Relaxed structures: Ca2MgO3

Films of Ca2MgO3 were cut with (001), (010) or (100) faces. Each has the bulk's composition, and bare surfaces. Indices refer to the conventional cell of the ordered crystal (Immm). On the cubic axes of the simpler crystal in which Mg and Ca aren't told apart, (001) is of the type {110}, (010) is of the type {100} and (100) is of the type {110}. The in-plane lattice was held at the bulk's, and all atoms relaxed.

The (001) surface of Ca2MgO3 (Immm), 9.8 Å film, relaxed in r2SCAN+D3(BJ):
12
Lattice="4.6521 0 0 0 3.2214 0 0 0 21.1074" pbc="T T F"
Ca 0 0 6.567
O 2.326 0 6.73
Mg 2.326 1.611 8.029
O 0 1.611 8.057
O 2.326 0 9.635
Ca 0 0 9.754
Ca 2.326 1.611 11.353
O 0 1.611 11.473
Mg 0 0 13.079
O 2.326 0 13.05
O 0 1.611 14.378
Ca 2.326 1.611 14.54

The (010) surface of Ca2MgO3 (Immm), 11.6 Å film, relaxed in HSE06:
30
Lattice="9.7904 0 0 0 3.2375 0 0 0 22.3123" pbc="T T F"
O 0 0 6.53
O 3.42 0 6.533
O 6.37 0 6.533
Ca 1.678 1.619 6.458
Ca 8.113 1.619 6.458
Mg 4.895 1.619 6.68
Mg 0 0 8.714
Ca 3.256 0 8.844
Ca 6.535 0 8.844
O 1.491 1.619 8.78
O 4.895 1.619 8.847
O 8.299 1.619 8.78
O 0 0 11.156
O 3.401 0 11.156
O 6.389 0 11.156
Ca 1.593 1.619 11.156
Mg 4.895 1.619 11.156
Ca 8.197 1.619 11.156
Ca 3.256 0 13.469
Ca 6.535 0 13.469
O 1.491 1.619 13.532
O 4.895 1.619 13.466
O 8.299 1.619 13.532
Mg 0 0 13.598
Mg 4.895 1.619 15.632
O 0 0 15.782
O 3.42 0 15.779
O 6.37 0 15.779
Ca 1.678 1.619 15.854
Ca 8.113 1.619 15.854

The (010) surface of Ca2MgO3 (Immm), 11.6 Å film, relaxed in PBEsol:
30
Lattice="9.7525 0 0 0 3.2298 0 0 0 22.3123" pbc="T T F"
Ca 1.669 1.615 6.48
Ca 8.084 1.615 6.48
O 0 0 6.555
O 3.399 0 6.553
O 6.354 0 6.553
Mg 4.876 1.615 6.694
Mg 0 0 8.737
O 1.494 1.615 8.792
O 8.259 1.615 8.792
Ca 3.242 0 8.853
Ca 6.51 0 8.853
O 4.876 1.615 8.865
O 0 0 11.156
O 3.377 0 11.156
O 6.376 0 11.156
Ca 1.593 1.615 11.156
Mg 4.876 1.615 11.156
Ca 8.159 1.615 11.156
O 4.876 1.615 13.447
Ca 3.242 0 13.46
Ca 6.51 0 13.46
O 1.494 1.615 13.52
O 8.259 1.615 13.52
Mg 0 0 13.576
Mg 4.876 1.615 15.619
O 0 0 15.757
O 3.399 0 15.759
O 6.354 0 15.759
Ca 1.669 1.615 15.833
Ca 8.084 1.615 15.833

The (010) surface of Ca2MgO3 (Immm), 11.6 Å film, relaxed in r2SCAN:
30
Lattice="9.7914 0 0 0 3.2375 0 0 0 22.3123" pbc="T T F"
O 0 0 6.539
O 3.422 0 6.536
O 6.369 0 6.536
Ca 1.678 1.619 6.456
Ca 8.113 1.619 6.456
Mg 4.896 1.619 6.68
Mg 0 0 8.721
Ca 3.253 0 8.844
Ca 6.538 0 8.844
O 1.491 1.619 8.781
O 8.301 1.619 8.781
O 4.896 1.619 8.85
O 0 0 11.156
O 3.402 0 11.156
O 6.39 0 11.156
Ca 1.598 1.619 11.156
Mg 4.896 1.619 11.156
Ca 8.193 1.619 11.156
Ca 3.253 0 13.468
Ca 6.538 0 13.468
O 1.491 1.619 13.531
O 4.896 1.619 13.462
O 8.301 1.619 13.531
Mg 0 0 13.592
Mg 4.896 1.619 15.632
O 0 0 15.773
O 3.422 0 15.776
O 6.369 0 15.776
Ca 1.678 1.619 15.856
Ca 8.113 1.619 15.856

The (010) surface of Ca2MgO3 (Immm), 11.6 Å film, relaxed in r2SCAN+D3(BJ):
30
Lattice="9.7519 0 0 0 3.2214 0 0 0 22.3123" pbc="T T F"
O 3.41 0 6.547
O 6.342 0 6.547
Ca 1.672 1.611 6.467
Ca 8.079 1.611 6.467
O 0 0 6.551
Mg 4.876 1.611 6.692
Mg 0 0 8.734
O 1.483 1.611 8.79
O 8.269 1.611 8.79
Ca 3.238 0 8.852
Ca 6.514 0 8.852
O 4.876 1.611 8.861
O 0 0 11.156
O 3.389 0 11.156
O 6.363 0 11.156
Ca 1.595 1.611 11.156
Mg 4.876 1.611 11.156
Ca 8.157 1.611 11.156
Ca 3.238 0 13.46
Ca 6.514 0 13.46
O 1.483 1.611 13.522
O 4.876 1.611 13.451
O 8.269 1.611 13.522
Mg 0 0 13.578
Mg 4.876 1.611 15.62
O 0 0 15.762
O 3.41 0 15.766
O 6.342 0 15.766
Ca 1.672 1.611 15.846
Ca 8.079 1.611 15.846

The (100) surface of Ca2MgO3 (Immm), 9.7 Å film, relaxed in HSE06:
36
Lattice="9.7904 0 0 0 4.6758 0 0 0 21.0744" pbc="T T F"
O 4.895 0 6.528
Ca 1.644 2.338 6.471
Ca 8.147 2.338 6.471
O 1.52 0 6.632
O 8.27 0 6.632
Mg 4.895 2.338 6.863
Mg 0 0 7.946
Ca 3.257 0 8.037
Ca 6.534 0 8.037
O 0 2.338 7.978
O 3.343 2.338 8.029
O 6.448 2.338 8.029
Ca 1.613 2.338 9.715
Ca 8.177 2.338 9.715
O 1.495 0 9.788
O 4.895 0 9.753
O 8.295 0 9.788
Mg 4.895 2.338 9.894
Mg 0 0 11.181
O 0 2.338 11.322
O 3.4 2.338 11.286
O 6.39 2.338 11.286
Ca 3.282 0 11.359
Ca 6.508 0 11.359
O 1.553 0 13.046
O 8.238 0 13.046
Ca 1.638 2.338 13.037
Ca 8.152 2.338 13.037
O 4.895 0 13.097
Mg 4.895 2.338 13.129
Mg 0 0 14.211
O 3.375 2.338 14.442
O 6.416 2.338 14.442
O 0 2.338 14.546
Ca 3.251 0 14.603
Ca 6.539 0 14.603

The (100) surface of Ca2MgO3 (Immm), 9.7 Å film, relaxed in PBEsol:
36
Lattice="9.7525 0 0 0 4.6562 0 0 0 21.0744" pbc="T T F"
O 4.876 0 6.54
Ca 1.633 2.328 6.49
Ca 8.119 2.328 6.49
O 1.518 0 6.652
O 8.235 0 6.652
Mg 4.876 2.328 6.845
Mg 0 0 7.986
Ca 3.242 0 8.046
Ca 6.511 0 8.046
O 0 2.328 7.998
O 3.325 2.328 8.04
O 6.427 2.328 8.04
Ca 1.609 2.328 9.724
Ca 8.143 2.328 9.724
O 1.495 0 9.791
O 4.876 0 9.752
O 8.258 0 9.791
Mg 4.876 2.328 9.865
Mg 0 0 11.21
O 0 2.328 11.322
O 3.382 2.328 11.284
O 6.371 2.328 11.284
Ca 3.267 0 11.351
Ca 6.485 0 11.351
O 1.551 0 13.034
O 8.201 0 13.034
Ca 1.634 2.328 13.028
Ca 8.118 2.328 13.028
O 4.876 0 13.077
Mg 4.876 2.328 13.088
Mg 0 0 14.23
O 3.358 2.328 14.422
O 6.394 2.328 14.422
O 0 2.328 14.534
Ca 3.243 0 14.584
Ca 6.51 0 14.584

The (100) surface of Ca2MgO3 (Immm), 9.7 Å film, relaxed in r2SCAN:
36
Lattice="9.7914 0 0 0 4.6752 0 0 0 21.0744" pbc="T T F"
O 4.896 0 6.528
Ca 1.643 2.338 6.472
Ca 8.148 2.338 6.472
O 1.517 0 6.644
O 8.274 0 6.644
Mg 4.896 2.338 6.851
Mg 0 0 7.971
Ca 3.255 0 8.043
Ca 6.537 0 8.043
O 0 2.338 7.987
O 3.349 2.338 8.036
O 6.442 2.338 8.036
Ca 1.615 2.338 9.717
Ca 8.176 2.338 9.717
O 1.492 0 9.787
O 4.896 0 9.751
O 8.3 0 9.787
Mg 4.896 2.338 9.875
Mg 0 0 11.2
O 0 2.338 11.323
O 3.404 2.338 11.287
O 6.387 2.338 11.287
Ca 3.28 0 11.357
Ca 6.511 0 11.357
O 1.546 0 13.038
O 8.245 0 13.038
Ca 1.641 2.338 13.032
Ca 8.15 2.338 13.032
O 4.896 0 13.087
Mg 4.896 2.338 13.104
Mg 0 0 14.224
O 3.378 2.338 14.43
O 6.413 2.338 14.43
O 0 2.338 14.546
Ca 3.253 0 14.603
Ca 6.539 0 14.603

The (100) surface of Ca2MgO3 (Immm), 9.7 Å film, relaxed in r2SCAN+D3(BJ):
36
Lattice="9.7519 0 0 0 4.6521 0 0 0 21.0744" pbc="T T F"
O 4.876 0 6.53
Ca 1.636 2.326 6.478
Ca 8.116 2.326 6.478
O 1.51 0 6.652
O 8.242 0 6.652
Mg 4.876 2.326 6.852
Mg 0 0 7.99
O 0 2.326 7.998
O 3.34 2.326 8.049
O 6.412 2.326 8.049
Ca 3.241 0 8.053
Ca 6.511 0 8.053
Ca 1.61 2.326 9.72
Ca 8.142 2.326 9.72
O 1.484 0 9.787
O 4.876 0 9.751
O 8.268 0 9.787
Mg 4.876 2.326 9.866
Mg 0 0 11.209
O 0 2.326 11.324
O 3.392 2.326 11.287
O 6.36 2.326 11.287
Ca 3.266 0 11.355
Ca 6.486 0 11.355
O 1.536 0 13.026
O 8.215 0 13.026
Ca 1.635 2.326 13.022
Ca 8.117 2.326 13.022
O 4.876 0 13.077
Mg 4.876 2.326 13.085
Mg 0 0 14.223
O 3.366 2.326 14.423
O 6.386 2.326 14.423
O 0 2.326 14.545
Ca 3.24 0 14.596
Ca 6.512 0 14.596
